Relaxed structures from a DFT study of S on C's site in SiC (F-43m)

They can include metastable forms and reference structures, such as a clean host or a free molecule. Learned potentials proposed many of the starting structures, and made any amorphous part.

A periodic cell (C35SSi36, charge +2), relaxed in DD-RSH-CAM:
72
Lattice="0 -4.3567 8.7134 8.7134 0 4.3567 -4.3567 8.7134 0" pbc="T T T"
S 1.089 1.09 1.089
C -1.113 3.295 1.083
Si -2.208 4.384 2.187
Si 0.024 6.508 2.182
Si 2.349 -0.168 2.348
Si -0.169 2.352 2.348
C 1.082 -1.11 3.293
C -1.111 1.088 3.294
C 3.293 1.097 3.29
C 1.095 3.293 3.289
C -1.091 5.446 3.272
C 3.266 5.441 3.264
C 1.09 7.62 3.266
Si 2.16 6.508 4.35
Si 0.002 0.007 4.376
Si 4.386 -0.002 4.381
Si 2.18 2.185 4.371
Si 6.519 2.181 4.359
Si -0.007 4.377 4.386
Si 4.354 4.355 4.355
Si -2.175 6.513 4.386
C 3.272 -1.087 5.447
C 1.086 1.102 5.44
C 3.269 3.27 5.445
C 5.434 5.453 5.443
C 5.454 1.097 5.455
C -1.093 3.27 5.452
C -3.274 5.437 5.453
C 1.093 5.441 5.451
C 3.242 7.604 5.453
Si -0.001 -2.178 6.519
Si 2.187 0.032 6.51
Si 6.525 0.008 6.537
Si -0.002 2.184 6.539
Si 4.357 2.188 6.536
Si -2.185 4.357 6.525
Si 2.183 4.354 6.539
Si 0.029 6.544 6.516
Si 4.352 6.522 6.537
C 1.083 -1.064 7.598
C 5.452 -1.086 7.623
C -1.089 1.09 7.624
C 3.272 1.094 7.62
C -3.265 3.242 7.603
C 1.088 3.267 7.622
C 5.442 3.272 7.628
C -1.069 5.441 7.6
C 3.265 5.447 7.626
Si 2.347 -2.008 8.543
Si 6.539 -2.174 8.71
Si 0.002 0.018 8.712
Si 4.383 0.026 8.702
Si -2.182 2.161 8.715
Si 2.18 2.18 8.706
Si 6.511 2.191 8.74
Si 0.015 4.357 8.709
Si 4.349 4.357 8.713
C 5.44 -3.264 9.79
C 3.295 -1.067 9.805
C 7.624 -1.087 9.803
C 1.099 1.082 9.796
C 5.45 1.085 9.806
C -1.067 3.243 9.796
C 3.264 3.264 9.799
Si 4.377 -2.178 10.888
Si 2.181 0.012 10.885
Si 6.538 -0.001 10.895
Si 4.346 2.153 10.867
Si 2.154 4.35 10.862
C 7.598 -3.261 11.957
C 5.447 -1.088 11.98
Si 4.186 4.189 12.901

A periodic cell (C35SSi36, charge +1, net moment 1 μB), relaxed in DD-RSH-CAM:
72
Lattice="0 -4.3567 8.7134 8.7134 0 4.3567 -4.3567 8.7134 0" pbc="T T T"
S 1.08 1.085 1.085
C -1.116 3.29 1.079
Si -2.205 4.375 2.185
Si 0.018 6.511 2.185
Si -0.174 2.356 2.349
Si 2.356 -0.182 2.359
C 1.078 -1.115 3.291
C -1.113 1.088 3.288
C 3.293 1.096 3.288
C 1.094 3.292 3.287
C -1.094 5.441 3.268
C 3.262 5.436 3.259
C 1.089 7.617 3.263
Si 4.348 4.349 4.348
Si 2.161 6.51 4.343
Si -0.004 0.002 4.365
Si 4.379 -0.01 4.372
Si 2.179 2.187 4.363
Si 6.519 2.183 4.351
Si -0.013 4.37 4.378
Si -2.175 6.516 4.377
C 3.268 -1.09 5.445
C 1.083 1.1 5.436
C 3.265 3.268 5.443
C 1.089 5.441 5.446
C 5.432 5.451 5.439
C 3.241 7.601 5.449
C 5.452 1.093 5.451
C -1.097 3.268 5.45
C -3.275 5.435 5.45
Si -0.006 -2.178 6.519
Si 2.184 0.024 6.512
Si 6.527 0.003 6.537
Si -0.008 2.184 6.539
Si 4.354 2.188 6.534
Si -2.186 4.352 6.529
Si 2.179 4.35 6.538
Si 0.023 6.545 6.518
Si 4.348 6.524 6.536
C 1.077 -1.067 7.593
C 5.451 -1.088 7.618
C -1.094 1.086 7.621
C 3.267 1.094 7.615
C -3.27 3.237 7.598
C 1.084 3.264 7.619
C 5.439 3.269 7.622
C -1.072 5.439 7.597
C 3.264 5.443 7.621
Si 2.345 -2.003 8.532
Si 6.537 -2.175 8.702
Si -0.004 0.01 8.707
Si 4.377 0.021 8.693
Si -2.184 2.165 8.708
Si 2.176 2.179 8.7
Si 6.511 2.192 8.732
Si 0.006 4.352 8.702
Si 4.346 4.351 8.706
C 5.436 -3.267 9.786
C 3.292 -1.069 9.796
C 7.621 -1.09 9.797
C 1.094 1.079 9.795
C 5.446 1.084 9.8
C -1.069 3.239 9.792
C 3.259 3.261 9.792
Si 4.369 -2.175 10.886
Si 2.18 0.003 10.885
Si 6.537 -0.007 10.893
Si 4.341 2.154 10.866
Si 2.154 4.345 10.863
C 7.594 -3.263 11.952
C 5.443 -1.091 11.976
Si 4.176 4.179 12.889

A periodic cell (C35SSi36), relaxed in DD-RSH-CAM:
72
Lattice="0 -4.3567 8.7134 8.7134 0 4.3567 -4.3567 8.7134 0" pbc="T T T"
S 1.088 1.077 1.085
C -1.121 3.289 1.072
Si -2.205 4.368 2.188
Si 0.01 6.512 2.185
Si 2.371 -0.203 2.376
Si -0.184 2.365 2.357
C 1.069 -1.121 3.292
C -1.116 1.081 3.288
C 3.293 1.1 3.288
C 1.098 3.29 3.285
C -1.097 5.438 3.266
C 3.26 5.434 3.26
C 1.085 7.613 3.26
Si 6.519 2.183 4.345
Si 4.345 4.345 4.344
Si 2.159 6.512 4.337
Si -0.008 -0.004 4.358
Si 4.372 -0.015 4.364
Si 2.18 2.19 4.356
Si -0.016 4.362 4.369
Si -2.175 6.518 4.371
C 3.266 -1.093 5.444
C 1.083 1.098 5.431
C 5.449 1.089 5.449
C -1.097 3.263 5.448
C 3.265 3.265 5.443
C 1.085 5.438 5.445
C 5.43 5.45 5.439
C -3.276 5.432 5.45
C 3.235 7.595 5.453
Si -0.01 -2.177 6.522
Si 4.374 -2.168 6.521
Si 2.184 0.018 6.514
Si 6.527 -0.003 6.54
Si -0.01 2.183 6.538
Si 4.352 2.187 6.536
Si -2.184 4.344 6.531
Si 2.178 4.346 6.539
Si 4.344 6.527 6.54
C 1.07 -1.068 7.588
C 5.447 -1.091 7.617
C -1.095 1.084 7.617
C 3.265 1.091 7.614
C -3.267 3.232 7.595
C 1.083 3.261 7.616
C 5.434 3.266 7.622
C -1.075 5.432 7.593
C 3.26 5.44 7.621
Si 2.352 -1.993 8.519
Si 6.534 -2.175 8.699
Si -0.009 0.003 8.699
Si 4.37 0.013 8.69
Si -2.183 2.166 8.701
Si 2.174 2.179 8.695
Si 6.511 2.193 8.725
Si -0.001 4.345 8.695
Si 4.342 4.348 8.704
C 5.432 -3.27 9.784
C 3.291 -1.071 9.802
C 7.618 -1.093 9.795
C 1.091 1.076 9.792
C 5.443 1.082 9.799
C -1.07 3.234 9.783
C 3.257 3.258 9.79
Si 4.365 -2.174 10.889
Si 2.18 -0.002 10.888
Si 6.535 -0.011 10.893
Si 4.337 2.157 10.87
Si 2.152 4.338 10.866
C 7.589 -3.262 11.947
C 5.442 -1.092 11.975
Si 4.159 4.159 12.872
